Relaxed structures from a DFT study of Cd on Zn's site in ZnInGaO4 (R3m)

They can include metastable forms and reference structures, such as a clean host or a free molecule. Learned potentials proposed many of the starting structures, and made any amorphous part.

A periodic cell (CdGa9In9O36Zn8), relaxed in r2SCAN:
63
Lattice="-4.966 -8.6013 0 4.966 -8.6013 0 -1.6553 -4.7785 8.5883" pbc="T T T"
Zn -0.005 -11.468 0.003
O 1.656 -6.694 0.548
O 0 -15.115 0.598
O -1.653 -12.427 0.561
O 1.654 -12.426 0.556
O -3.167 -9.642 0.596
O 0.001 -9.561 0.561
O 3.157 -9.648 0.599
O -1.66 -6.69 0.553
O -0.002 -3.822 0.552
O 0.001 -17.202 2.451
Ga -0.005 -15.269 2.532
O -1.673 -14.331 2.542
Ga -1.657 -12.425 2.527
Ga 1.651 -12.421 2.513
O -3.31 -11.48 2.536
O -0.005 -11.465 2.496
Ga -3.291 -9.568 2.538
Ga 0 -9.556 2.527
Ga 3.29 -9.564 2.532
O -1.644 -8.595 2.533
O 1.643 -8.589 2.545
Ga -1.652 -6.693 2.52
Ga 1.653 -6.689 2.523
O 0.003 -5.736 2.505
Ga 0.005 -3.825 2.52
O 1.669 -14.333 2.559
O 3.316 -11.481 2.554
O -1.644 -18.13 4.469
O -3.304 -15.295 4.478
O -0.02 -15.314 4.469
O -4.946 -12.419 4.462
O -1.651 -12.421 4.481
O 1.62 -12.401 4.456
O -0.002 -9.563 4.482
O -3.324 -9.548 4.478
O -1.648 -6.709 4.463
In 1.641 -14.335 5.478
In -3.31 -11.466 5.544
In 3.305 -11.453 5.481
In -1.655 -8.6 5.547
In 1.652 -8.599 5.55
In 0.009 -5.738 5.512
In -0.002 -17.199 5.579
In -1.659 -14.333 5.551
In -0.011 -11.462 5.561
O -1.668 -4.77 6.454
O -1.663 -16.243 6.621
O -3.318 -13.375 6.607
O 0.006 -13.384 6.597
O -4.978 -10.522 6.598
O -1.668 -10.504 6.618
O 1.662 -10.514 6.598
O -3.307 -7.626 6.599
O -0.006 -7.639 6.606
Zn -3.275 -13.375 8.571
Zn -0.037 -13.376 8.561
Cd 3.306 -13.378 8.57
Zn -4.943 -10.49 8.561
Zn -1.656 -10.515 8.584
Zn 1.629 -10.485 8.562
Zn -3.32 -7.68 8.563
Zn 0.013 -7.68 8.57

A periodic cell (CdGa9In9O36Zn8, charge +2, atomic moments summing to 1.8 μB), relaxed in r2SCAN:
63
Lattice="-4.966 -8.6013 0 4.966 -8.6013 0 -1.6553 -4.7785 8.5883" pbc="T T T"
Cd -0.005 -17.198 0.03
Zn -0.004 -11.463 0.022
Zn -0.006 -5.728 0
O 1.659 -12.426 0.548
O -1.665 -6.688 0.546
O 1.66 -6.695 0.532
O -0.006 -3.813 0.546
O -0.004 -15.098 0.575
O -1.658 -12.421 0.553
O -3.146 -9.649 0.579
O -0.003 -9.554 0.554
O 3.14 -9.649 0.576
O 0.004 -17.207 2.342
Ga -0.005 -15.241 2.546
O -1.674 -14.327 2.5
O 1.669 -14.332 2.529
Ga 1.655 -12.424 2.535
O -3.311 -11.488 2.508
O 0 -11.469 2.456
O 3.314 -11.484 2.528
Ga 3.262 -9.58 2.548
O -1.64 -8.591 2.51
O 1.638 -8.591 2.506
Ga -1.649 -6.686 2.54
Ga 1.651 -6.689 2.54
O 0.005 -5.737 2.466
Ga -0.001 -3.831 2.542
Ga -1.656 -12.425 2.562
Ga -3.264 -9.585 2.563
Ga 0 -9.557 2.561
O -1.625 -18.121 4.46
O -3.301 -15.297 4.48
O -0.019 -15.339 4.458
O -4.958 -12.434 4.478
O -1.644 -12.421 4.492
O 1.635 -12.412 4.475
O 0 -9.569 4.493
O -3.34 -9.541 4.473
O -1.643 -6.693 4.477
In 1.634 -14.349 5.484
In -3.313 -11.472 5.546
In 3.311 -11.444 5.487
In -1.654 -8.598 5.548
In 0.024 -5.748 5.522
In -0.007 -17.2 5.608
In -1.663 -14.342 5.553
In -0.004 -11.466 5.575
In 1.658 -8.593 5.551
O -1.668 -4.773 6.521
O -1.663 -16.241 6.644
O -3.317 -13.376 6.615
O 0.004 -13.395 6.6
O -4.976 -10.525 6.605
O -1.674 -10.502 6.624
O 1.668 -10.507 6.602
O -3.307 -7.63 6.604
O -0.005 -7.642 6.616
Zn -3.271 -13.357 8.563
Zn -0.053 -13.365 8.554
Zn -4.937 -10.48 8.552
Zn 1.616 -10.473 8.556
Zn -3.324 -7.685 8.553
Zn 0.003 -7.685 8.567

A periodic cell (CdGa9In9O36Zn8, charge +1, atomic moments summing to 0.9 μB), relaxed in r2SCAN:
63
Lattice="-4.966 -8.6013 0 4.966 -8.6013 0 -1.6553 -4.7785 8.5883" pbc="T T T"
Zn -0.005 -11.466 0.009
O -1.664 -12.423 0.542
O 1.657 -12.426 0.545
O -0.004 -9.551 0.542
O -1.667 -6.69 0.537
O 1.661 -6.695 0.533
O -0.005 -3.813 0.536
O -0.004 -15.102 0.586
O -3.166 -9.64 0.577
O 3.143 -9.647 0.588
O 0.002 -17.204 2.411
Ga -0.004 -15.263 2.538
O -1.674 -14.327 2.513
O 1.672 -14.333 2.536
Ga -1.658 -12.423 2.544
Ga 1.652 -12.421 2.521
O -3.308 -11.478 2.501
O -0.007 -11.463 2.453
O 3.318 -11.483 2.531
Ga -0.002 -9.554 2.545
Ga 3.285 -9.566 2.541
O -1.644 -8.598 2.5
O 1.638 -8.589 2.517
Ga -1.651 -6.693 2.526
Ga 1.654 -6.689 2.532
O 0.004 -5.735 2.463
Ga 0.006 -3.824 2.526
Ga -3.29 -9.568 2.551
O -1.645 -18.131 4.468
O -3.309 -15.292 4.478
O -0.019 -15.314 4.466
O -4.938 -12.424 4.457
O -1.647 -12.417 4.484
O 1.616 -12.399 4.453
O -0.003 -9.568 4.486
O -3.325 -9.548 4.478
O -1.64 -6.715 4.457
In -1.663 -14.335 5.546
In 1.647 -14.339 5.464
In -3.311 -11.468 5.54
In 3.311 -11.457 5.469
In -1.656 -8.599 5.542
In 1.652 -8.594 5.546
In 0.008 -5.738 5.506
In -0.006 -17.198 5.576
In -0.007 -11.465 5.564
O -1.667 -4.771 6.447
O -1.664 -16.24 6.631
O -3.319 -13.374 6.608
O 0.005 -13.389 6.596
O -4.977 -10.519 6.597
O -1.669 -10.504 6.622
O 1.664 -10.511 6.597
O -3.311 -7.629 6.597
O -0.007 -7.639 6.608
Zn -0.043 -13.371 8.549
Zn -4.947 -10.485 8.548
Zn -3.325 -7.675 8.55
Zn -3.285 -13.367 8.562
Cd 3.293 -13.37 8.554
Zn -1.659 -10.511 8.583
Zn 1.625 -10.48 8.551
Zn 0.003 -7.674 8.561

A periodic cell (CdGa9In9O36Zn8), relaxed in HSE06:
63
Lattice="-4.966 -8.6013 0 4.966 -8.6013 0 -1.6553 -4.7785 8.5883" pbc="T T T"
Zn -0.008 -11.465 0.003
O -0.001 -15.13 0.604
O -1.659 -12.425 0.566
O 1.654 -12.425 0.564
O -3.184 -9.631 0.597
O -0.001 -9.555 0.565
O 3.17 -9.637 0.604
O -1.663 -6.689 0.558
O 1.657 -6.692 0.554
O -0.005 -3.819 0.557
O 0.001 -17.203 2.452
Ga -0.004 -15.266 2.535
O -1.674 -14.33 2.547
Ga -1.657 -12.424 2.531
Ga 1.651 -12.422 2.519
O -3.308 -11.482 2.538
O -0.006 -11.465 2.5
Ga -3.289 -9.569 2.537
Ga -0.001 -9.555 2.531
Ga 3.287 -9.567 2.536
O -1.643 -8.596 2.536
O 1.642 -8.588 2.549
Ga -1.65 -6.694 2.525
Ga 1.655 -6.689 2.53
O 0.004 -5.736 2.508
Ga 0.007 -3.824 2.525
O 1.672 -14.333 2.562
O 3.317 -11.484 2.559
O -1.647 -18.138 4.473
O -3.309 -15.292 4.487
O -0.014 -15.309 4.473
O -4.943 -12.424 4.466
O -1.648 -12.419 4.488
O 1.625 -12.406 4.461
O -3.322 -9.55 4.476
O -0.002 -9.565 4.487
O -1.644 -6.711 4.466
In -1.661 -14.333 5.547
In 1.648 -14.339 5.479
In -3.314 -11.467 5.537
In 3.31 -11.46 5.48
In -1.657 -8.599 5.539
In 1.651 -8.597 5.546
In 0.007 -5.737 5.51
In -0.002 -17.201 5.567
In -0.001 -11.467 5.553
O -1.665 -4.772 6.457
O -1.66 -16.244 6.61
O -3.317 -13.374 6.596
O 0.004 -13.385 6.587
O -4.975 -10.516 6.589
O -1.665 -10.507 6.604
O 1.663 -10.511 6.588
O -3.312 -7.635 6.589
O -0.008 -7.641 6.595
Zn -3.282 -13.377 8.568
Zn -0.036 -13.378 8.559
Cd 3.302 -13.376 8.564
Zn -4.951 -10.489 8.559
Zn -1.658 -10.512 8.58
Zn 1.635 -10.484 8.561
Zn -3.324 -7.672 8.561
Zn 0.011 -7.672 8.567

A periodic cell (CdGa9In9O36Zn8, charge +1, net moment 1 μB), relaxed in HSE06:
63
Lattice="-4.966 -8.6013 0 4.966 -8.6013 0 -1.6553 -4.7785 8.5883" pbc="T T T"
O -0.027 -9.555 0.547
O 1.664 -6.696 0.543
O -0.003 -15.121 0.597
O -1.668 -12.405 0.552
O 1.645 -12.418 0.561
O -3.167 -9.634 0.556
O 3.159 -9.64 0.597
O -1.664 -6.689 0.551
O -0.004 -3.812 0.552
O 0.026 -17.219 2.382
Ga -0.001 -15.255 2.532
O -1.671 -14.318 2.523
O 1.672 -14.33 2.542
Ga -1.659 -12.416 2.547
Ga 1.652 -12.421 2.522
O -3.306 -11.451 2.495
O -0.008 -11.462 2.486
O 3.314 -11.484 2.544
Ga 3.278 -9.574 2.535
O -1.669 -8.614 2.492
O 1.63 -8.597 2.52
Ga -1.655 -6.692 2.523
Ga 1.656 -6.69 2.517
O 0.002 -5.734 2.494
Ga 0.003 -3.82 2.524
Ga -3.295 -9.567 2.625
Ga -0.009 -9.558 2.551
O -1.634 -18.129 4.457
O -3.301 -15.297 4.47
O -0.012 -15.325 4.456
O -4.936 -12.418 4.459
O -1.658 -12.413 4.487
O 1.632 -12.411 4.465
O -0.011 -9.559 4.488
O -3.326 -9.547 4.515
O -1.645 -6.719 4.458
In -1.659 -14.336 5.529
In 1.645 -14.346 5.462
In 3.315 -11.454 5.462
In 1.654 -8.596 5.533
In 0.017 -5.744 5.474
In -0.01 -17.196 5.584
In -3.312 -11.472 5.559
In -0.003 -11.467 5.553
In -1.652 -8.596 5.563
O -1.646 -4.784 6.465
O -1.666 -16.239 6.603
O -3.32 -13.382 6.589
O 0.005 -13.393 6.577
O -4.982 -10.519 6.588
O -1.661 -10.508 6.61
O 1.67 -10.509 6.576
O -3.313 -7.626 6.588
O -0.001 -7.633 6.591
Zn -0.047 -13.373 8.546
Zn -3.249 -13.333 8.537
Zn 1.627 -10.475 8.547
Zn -0.003 -7.72 8.542
Zn 0.015 -19.076 8.553
Zn 1.629 -16.281 8.554
Zn -1.659 -16.247 8.583
Cd 3.258 -13.35 8.556
Zn -1.653 -10.512 8.583

A periodic cell (CdGa9In9O36Zn8), relaxed in DD-RSH-CAM:
63
Lattice="-4.966 -8.6013 0 4.966 -8.6013 0 -1.6553 -4.7785 8.5883" pbc="T T T"
Zn -0.007 -11.465 0.008
O 0 -15.139 0.614
O -1.659 -12.426 0.577
O 1.656 -12.425 0.576
O -3.191 -9.627 0.607
O 0 -9.554 0.576
O 3.178 -9.633 0.615
O -1.664 -6.689 0.568
O 1.658 -6.693 0.564
O -0.005 -3.817 0.568
O 0 -17.203 2.451
Ga -0.004 -15.265 2.541
O -1.674 -14.33 2.545
Ga -1.657 -12.424 2.536
Ga 1.651 -12.421 2.525
O -3.309 -11.482 2.536
O -0.006 -11.465 2.499
Ga -3.288 -9.57 2.541
Ga -0.001 -9.555 2.536
Ga 3.286 -9.567 2.541
O -1.643 -8.596 2.534
O 1.642 -8.588 2.547
Ga -1.65 -6.695 2.53
Ga 1.655 -6.689 2.535
O 0.004 -5.736 2.506
Ga 0.007 -3.824 2.53
O 1.672 -14.333 2.56
O 3.317 -11.484 2.557
O -1.649 -18.143 4.473
O -3.311 -15.29 4.488
O -0.011 -15.306 4.473
O -4.943 -12.424 4.466
O -1.649 -12.419 4.488
O 1.626 -12.408 4.462
O -3.32 -9.551 4.476
O -0.002 -9.565 4.488
O -1.644 -6.711 4.466
In -1.662 -14.334 5.536
In 1.65 -14.338 5.473
In -3.315 -11.469 5.527
In 0 -11.468 5.541
In 3.31 -11.463 5.474
In -1.657 -8.597 5.529
In 1.651 -8.595 5.535
In 0.005 -5.737 5.502
In -0.003 -17.2 5.554
O -1.664 -4.773 6.451
O -1.659 -16.244 6.6
O -3.316 -13.374 6.587
O 0.001 -13.385 6.578
O -4.973 -10.513 6.579
O -1.664 -10.508 6.593
O 1.661 -10.509 6.578
O -3.314 -7.638 6.58
O -0.008 -7.642 6.586
Zn -3.284 -13.38 8.573
Zn -0.033 -13.381 8.564
Cd 3.303 -13.376 8.563
Zn -4.954 -10.488 8.564
Zn -1.658 -10.512 8.584
Zn 1.639 -10.484 8.565
Zn -3.326 -7.668 8.566
Zn 0.013 -7.669 8.572

A periodic cell (CdGa9In9O36Zn8, charge +1, net moment 1 μB), relaxed in DD-RSH-CAM:
63
Lattice="-4.966 -8.6013 0 4.966 -8.6013 0 -1.6553 -4.7785 8.5883" pbc="T T T"
Zn -0.009 -11.464 0.002
Zn 0.007 -5.737 0.009
O -3.127 -9.661 0.549
O 0 -15.107 0.614
O -1.667 -12.411 0.571
O 1.645 -12.418 0.573
O -0.018 -9.553 0.569
O 3.152 -9.649 0.614
O -1.664 -6.677 0.567
O 1.667 -6.697 0.559
O -0.014 -3.821 0.566
O 0.029 -17.219 2.368
Ga 0.001 -15.251 2.536
O -1.672 -14.317 2.532
Ga -1.66 -12.409 2.539
Ga 1.65 -12.421 2.524
O -0.005 -11.464 2.495
O -3.309 -11.423 2.482
Ga -0.015 -9.56 2.538
Ga 3.276 -9.578 2.536
O -1.695 -8.625 2.479
O 1.631 -8.596 2.533
Ga -1.659 -6.695 2.525
Ga 1.657 -6.691 2.526
O 0.002 -5.735 2.5
Ga 0.003 -3.816 2.526
O 1.673 -14.328 2.552
O 3.314 -11.486 2.551
Ga -3.32 -9.552 2.667
O -1.624 -18.129 4.453
O -3.3 -15.297 4.475
O -0.009 -15.332 4.453
O -4.928 -12.414 4.456
O -1.663 -12.408 4.477
O 1.636 -12.412 4.465
O -0.019 -9.558 4.477
O -3.335 -9.542 4.529
O -1.645 -6.728 4.456
In -1.65 -14.334 5.515
In 1.644 -14.345 5.456
In -0.004 -11.465 5.539
In 3.314 -11.453 5.457
In 1.657 -8.606 5.515
In 0.02 -5.745 5.471
In -0.017 -17.192 5.602
In -3.306 -11.47 5.561
In -1.651 -8.604 5.563
O -1.635 -4.79 6.445
O -1.672 -16.236 6.592
O -3.308 -13.377 6.569
O 0.005 -13.388 6.567
O -4.982 -10.525 6.582
O -1.655 -10.512 6.61
O 1.666 -10.512 6.567
O -3.307 -7.624 6.582
O 0 -7.647 6.57
Zn -3.179 -13.293 8.511
Cd 3.169 -13.297 8.536
Zn -0.007 -7.801 8.512
Zn 0.015 -19.07 8.561
Zn 1.626 -16.282 8.561
Zn -0.051 -13.381 8.554
Zn 1.631 -10.468 8.555
